Relaxed structures: MgO

The outermost plane of Mg on both faces of a (10-10) film of MgO was replaced by Ni, Cu or Cd. The film has 20 atoms in its cell. They relaxed, at the in-plane lattice that an earlier step gave it.

A (10-10) film of MgO, about 14 Å thick, relaxed in PBEsol (VASP):
20
Lattice="3.3012 0 0 0 5.0142 0 0 0 25.3881" pbc="T T F"
O 1.651 3.087 6.566
Mg 1.651 4.969 6.711
Mg 0 2.563 7.41
O 0 0.577 7.466
Mg 0 0.041 9.393
O 0 3.072 9.36
O 1.651 0.565 10.318
Mg 1.651 2.559 10.299
Mg 1.651 0.048 12.227
O 1.651 3.07 12.213
O 0 0.563 13.175
Mg 0 2.555 13.161
Mg 0 0.052 15.089
O 0 3.072 15.071
O 1.651 0.565 16.028
Mg 1.651 2.548 15.995
O 1.651 3.084 17.922
Mg 1.651 0.056 17.978
Mg 0 2.462 18.677
O 0 0.58 18.822

A (10-10) film of MgO, about 14 Å thick, with Ni for the outermost Mg, spin-polarized, relaxed in PBEsol (VASP):
20
Lattice="3.3012 0 0 0 5.0142 0 0 0 25.2565" pbc="T T F"
O 1.651 3.191 6.547
Ni 1.651 4.97 6.778
Mg 0 2.594 7.337
O 0 0.61 7.397
Mg 0 0.01 9.32
O 0 3.041 9.287
Mg 1.651 2.53 10.232
O 1.651 0.538 10.254
O 1.651 3.044 12.144
Mg 1.651 0.022 12.162
O 0 0.537 13.112
Mg 0 2.529 13.095
Mg 0 0.023 15.025
O 0 3.045 15.002
Mg 1.651 2.517 15.936
O 1.651 0.534 15.969
Mg 1.651 0.087 17.92
O 1.651 3.117 17.859
Ni 0 2.463 18.478
O 0 0.684 18.71

A (10-10) film of MgO, about 14 Å thick, with Cu for the outermost Mg, spin-polarized, relaxed in PBEsol (VASP):
20
Lattice="3.3012 0 0 0 5.0142 0 0 0 25.2565" pbc="T T F"
O 1.651 3.176 6.549
Cu 1.651 4.991 6.805
Mg 0 2.594 7.329
O 0 0.604 7.404
Mg 0 0.009 9.331
O 0 3.043 9.29
Mg 1.651 2.531 10.23
O 1.651 0.538 10.256
O 1.651 3.043 12.144
Mg 1.651 0.021 12.164
O 0 0.536 13.112
Mg 0 2.528 13.092
Mg 0 0.024 15.027
O 0 3.045 15.001
Mg 1.651 2.516 15.926
O 1.651 0.536 15.966
Mg 1.651 0.087 17.927
O 1.651 3.111 17.853
Cu 0 2.484 18.452
O 0 0.669 18.707

A (10-10) film of MgO, about 14 Å thick, with Cd for the outermost Mg, relaxed in PBEsol (VASP):
20
Lattice="3.3012 0 0 0 5.0142 0 0 0 25.2565" pbc="T T F"
Cd 1.651 0.016 6.268
O 1.651 2.913 6.323
Mg 0 2.583 7.314
O 0 0.63 7.471
Mg 0 0.047 9.337
O 0 3.083 9.258
Mg 1.651 2.563 10.215
O 1.651 0.572 10.27
O 1.651 3.076 12.131
Mg 1.651 0.054 12.173
O 0 0.569 13.126
Mg 0 2.561 13.084
Mg 0 0.056 15.041
O 0 3.079 14.986
Mg 1.651 2.554 15.919
O 1.651 0.576 15.998
O 1.651 3.137 17.786
Mg 1.651 0.076 17.943
O 0 0.406 18.933
Cd 0 2.523 18.988
